Relaxed structures: Ba2Ag4Bi3Sb

One point defect at a time was put into Ba2Ag4Bi3Sb: Ag vacancy (site 3 of 3); Ba vacancy. The perfect cell has 30 atoms. Its lattice was held, and the atoms relaxed.

Ba2Ag4Bi3Sb (P-4m2), relaxed in r2SCAN:
{"group": "P-4m2", "cell": {"a": 4.98, "c": 11.687}, "sites": [["Ag", "1a", 0, 0, 0], ["Ag", "1b", 0.5, 0.5, 0], ["Ag", "2g", 0, 0.5, 0.3724], ["Ba", "2g", 0, 0.5, 0.7565], ["Bi", "1c", 0.5, 0.5, 0.5], ["Bi", "2g", 0, 0.5, 0.1315], ["Sb", "1d", 0, 0, 0.5]]}

Ba2Ag4Bi3Sb (P-4m2), relaxed in PBEsol:
{"group": "P-4m2", "cell": {"a": 4.929, "c": 11.454}, "sites": [["Ag", "1a", 0, 0, 0], ["Ag", "1b", 0.5, 0.5, 0], ["Ag", "2g", 0, 0.5, 0.3729], ["Ba", "2g", 0, 0.5, 0.7565], ["Bi", "1c", 0.5, 0.5, 0.5], ["Bi", "2g", 0, 0.5, 0.1304], ["Sb", "1d", 0, 0, 0.5]]}

A neutral Ag vacancy (site 3 of 3) in Ba2Ag4Bi3Sb (P-4m2), 30-atom cell, relaxed in r2SCAN:
29
Lattice="4.9801 4.9801 0 -4.9801 9.9602 0 0 0 11.6869" pbc="T T T"
Ag -2.49 7.47 0.018
Ag 0 9.96 0.025
Bi 2.49 4.98 1.415
Bi -2.484 4.979 1.573
Bi -2.496 9.962 1.573
Ba 0.025 7.452 2.825
Ba -0.025 12.468 2.825
Ba 0 2.49 2.886
Ag 2.49 4.98 4.234
Ag -2.44 4.883 4.435
Ag -2.54 10.057 4.435
Bi -2.49 7.47 5.841
Sb 0 9.96 5.83
Sb 4.851 4.903 5.878
Sb 0.129 5.057 5.878
Bi 2.297 2.603 5.98
Bi 2.683 7.357 5.98
Ag 0.042 7.537 7.38
Ag -0.042 12.384 7.38
Ba 2.49 4.98 8.894
Ba -2.445 9.892 8.862
Ba 2.445 10.028 8.862
Bi 0 2.49 9.667
Bi 0.069 7.416 10.254
Bi -0.069 12.505 10.254
Ag 0.043 0.302 11.62
Ag 2.19 2.443 11.623
Ag -0.043 4.678 11.62
Ag 2.79 7.517 11.623

A neutral Ag vacancy (site 3 of 3) in Ba2Ag4Bi3Sb (P-4m2), 30-atom cell, relaxed in PBEsol:
29
Lattice="4.9292 4.9292 0 -4.9292 9.8584 0 0 0 11.4537" pbc="T T T"
Ag -2.465 7.394 0.022
Ag 0 9.858 0.029
Bi 2.465 4.929 1.4
Bi -2.447 4.915 1.506
Bi -2.482 9.872 1.506
Ba 0 2.465 2.844
Ba 0.021 7.38 2.781
Ba -0.021 12.337 2.781
Ag 2.465 4.929 4.219
Ag 2.498 9.78 4.33
Ag -2.498 9.937 4.33
Bi -2.465 7.394 5.735
Sb 0 9.858 5.721
Sb 4.856 4.888 5.782
Sb 0.073 4.97 5.782
Bi 2.245 2.517 5.894
Bi 2.684 7.341 5.894
Ag 0.059 7.439 7.23
Ag -0.059 12.278 7.23
Ba 2.465 4.929 8.694
Ba -2.402 9.775 8.699
Ba 2.402 9.942 8.699
Bi 0 2.465 9.359
Bi 0.09 7.319 10.082
Bi -0.09 12.398 10.082
Ag 0.019 0.337 11.362
Ag 2.128 2.442 11.366
Ag -0.019 4.593 11.362
Ag 2.801 7.417 11.366

A neutral Ba vacancy in Ba2Ag4Bi3Sb (P-4m2), 30-atom cell, relaxed in r2SCAN:
29
Lattice="4.9801 4.9801 0 -4.9801 9.9602 0 0 0 11.6869" pbc="T T T"
Ag 2.463 2.533 0.003
Ag 0.044 4.955 0.002
Ag 4.936 5.005 0.002
Ag 2.517 7.427 0.003
Ag -2.49 7.47 0.045
Ag 0 9.96 0.051
Bi -2.455 4.949 1.523
Bi -2.525 9.991 1.523
Bi 2.49 4.98 1.55
Ba 0.032 7.438 2.839
Ba -0.032 12.483 2.839
Ag -2.495 5.021 4.333
Ag 2.49 4.98 4.345
Ag -2.485 9.919 4.333
Bi 2.472 2.484 5.787
Sb 0.025 5.017 5.828
Bi 2.508 7.476 5.787
Sb -0.025 14.904 5.828
Bi -2.49 7.47 5.887
Sb 0 9.96 5.857
Ag 0 2.49 7.315
Ag 0.051 7.463 7.341
Ag -0.051 12.457 7.341
Ba 2.49 4.98 8.818
Ba -2.481 4.974 8.865
Ba -2.499 9.967 8.865
Bi 0 2.49 10.133
Bi -0.003 7.479 10.166
Bi 0.003 12.441 10.166

A neutral Ba vacancy in Ba2Ag4Bi3Sb (P-4m2), 30-atom cell, relaxed in PBEsol:
29
Lattice="4.9292 4.9292 0 -4.9292 9.8584 0 0 0 11.4537" pbc="T T T"
Ag -2.465 7.394 0.056
Ag 0 9.858 0.061
Bi -2.401 4.869 1.456
Bi -2.528 9.918 1.456
Bi 2.465 4.929 1.567
Ba 0.017 7.378 2.8
Ba -0.017 12.339 2.8
Ag -2.471 4.973 4.232
Ag -2.459 9.815 4.232
Ag 2.465 4.929 4.319
Bi 2.426 2.436 5.679
Sb 0.003 4.943 5.718
Bi 2.503 7.423 5.679
Sb 0 9.858 5.724
Sb -0.003 14.773 5.718
Bi -2.465 7.394 5.761
Ag 0 2.465 7.22
Ag 0.051 7.389 7.163
Ag -0.051 12.328 7.163
Ba 2.465 4.929 8.615
Ba -2.444 4.912 8.689
Ba -2.485 9.876 8.689
Bi -0.032 7.431 9.943
Bi 0.032 12.286 9.943
Bi 0 2.465 10.01
Ag 2.507 2.556 11.44
Ag 4.836 4.885 11.439
Ag 0.093 4.974 11.439
Ag 2.422 7.302 11.44
